Relaxed structures: TaNb3Pt8

In TaNb3Pt8, every Ta atom was replaced by V, Zr, Hf or W. Each began in the structure of TaNb3Pt8, and the atoms and the lattice relaxed within its symmetry.

TaNb3Pt8 (Immm), relaxed in HSE06:
{"group": "Immm", "cell": {"a": 4.786, "b": 8.407, "c": 9.574}, "sites": [["Nb", "2d", 0, 0.5, 0], ["Nb", "4i", 0, 0, 0.25], ["Pt", "4g", 0, 0.1623, 0], ["Pt", "4h", 0, 0.1622, 0.5], ["Pt", "8l", 0, 0.3379, 0.2507], ["Ta", "2b", 0, 0.5, 0.5]]}

TaNb3Pt8 (Immm), relaxed in HSE12s:
{"group": "Immm", "cell": {"a": 4.778, "b": 8.393, "c": 9.558}, "sites": [["Nb", "2d", 0, 0.5, 0], ["Nb", "4i", 0, 0, 0.2499], ["Pt", "4g", 0, 0.1623, 0], ["Pt", "4h", 0, 0.1622, 0.5], ["Pt", "8l", 0, 0.3379, 0.2506], ["Ta", "2b", 0, 0.5, 0.5]]}

Nb3VPt8 (Immm), unstable to distortion according to a learned potential, relaxed in PBEsol:
{"group": "Immm", "cell": {"a": 4.737, "b": 8.35, "c": 9.47}, "sites": [["Nb", "2d", 0, 0.5, 0], ["Nb", "4i", 0, 0, 0.2485], ["Pt", "4g", 0, 0.1624, 0], ["Pt", "4h", 0, 0.1637, 0.5], ["Pt", "8l", 0, 0.3384, 0.2552], ["V", "2b", 0, 0.5, 0.5]]}

Nb3VPt8 (Immm), unstable to distortion according to a learned potential, relaxed in HSE06:
{"group": "Immm", "cell": {"a": 4.745, "b": 8.372, "c": 9.484}, "sites": [["Nb", "2d", 0, 0.5, 0], ["Nb", "4i", 0, 0, 0.2485], ["Pt", "4g", 0, 0.1617, 0], ["Pt", "4h", 0, 0.1628, 0.5], ["Pt", "8l", 0, 0.339, 0.255], ["V", "2b", 0, 0.5, 0.5]]}

ZrNb3Pt8 (Immm), relaxed in PBEsol:
{"group": "Immm", "cell": {"a": 4.797, "b": 8.441, "c": 9.616}, "sites": [["Nb", "2b", 0, 0.5, 0.5], ["Nb", "4i", 0, 0, 0.2517], ["Pt", "4g", 0, 0.1606, 0], ["Pt", "4h", 0, 0.162, 0.5], ["Pt", "8l", 0, 0.3368, 0.2569], ["Zr", "2d", 0, 0.5, 0]]}

ZrNb3Pt8 (Immm), relaxed in HSE06:
{"group": "Immm", "cell": {"a": 4.809, "b": 8.468, "c": 9.643}, "sites": [["Nb", "2d", 0, 0.5, 0], ["Nb", "4i", 0, 0, 0.2484], ["Pt", "4g", 0, 0.1611, 0], ["Pt", "4h", 0, 0.1599, 0.5], ["Pt", "8l", 0, 0.3375, 0.2425], ["Zr", "2b", 0, 0.5, 0.5]]}

HfNb3Pt8 (Immm), relaxed in PBEsol:
{"group": "Immm", "cell": {"a": 4.791, "b": 8.439, "c": 9.599}, "sites": [["Hf", "2d", 0, 0.5, 0], ["Nb", "2b", 0, 0.5, 0.5], ["Nb", "4i", 0, 0, 0.252], ["Pt", "4g", 0, 0.1608, 0], ["Pt", "4h", 0, 0.1618, 0.5], ["Pt", "8l", 0, 0.3372, 0.2559]]}

HfNb3Pt8 (Immm), relaxed in HSE06:
{"group": "Immm", "cell": {"a": 4.802, "b": 8.469, "c": 9.629}, "sites": [["Hf", "2b", 0, 0.5, 0.5], ["Nb", "2d", 0, 0.5, 0], ["Nb", "4i", 0, 0, 0.2481], ["Pt", "4g", 0, 0.161, 0], ["Pt", "4h", 0, 0.16, 0.5], ["Pt", "8l", 0, 0.3378, 0.2433]]}

Nb3WPt8 (Immm), relaxed in PBEsol:
{"group": "Immm", "cell": {"a": 4.764, "b": 8.333, "c": 9.535}, "sites": [["Nb", "2d", 0, 0.5, 0], ["Nb", "4i", 0, 0, 0.2509], ["Pt", "4g", 0, 0.1638, 0], ["Pt", "4h", 0, 0.165, 0.5], ["Pt", "8l", 0, 0.3369, 0.2537], ["W", "2b", 0, 0.5, 0.5]]}

Nb3WPt8 (Immm), relaxed in HSE06:
{"group": "Immm", "cell": {"a": 4.773, "b": 8.346, "c": 9.556}, "sites": [["Nb", "2d", 0, 0.5, 0], ["Nb", "4i", 0, 0, 0.2511], ["Pt", "4g", 0, 0.1631, 0], ["Pt", "4h", 0, 0.1644, 0.5], ["Pt", "8l", 0, 0.3375, 0.2539], ["W", "2b", 0, 0.5, 0.5]]}

Nb3WPt8 (Immm), relaxed in HSE12s:
{"group": "Immm", "cell": {"a": 4.764, "b": 8.331, "c": 9.539}, "sites": [["Nb", "2d", 0, 0.5, 0], ["Nb", "4i", 0, 0, 0.2511], ["Pt", "4g", 0, 0.163, 0], ["Pt", "4h", 0, 0.1644, 0.5], ["Pt", "8l", 0, 0.3376, 0.2538], ["W", "2b", 0, 0.5, 0.5]]}
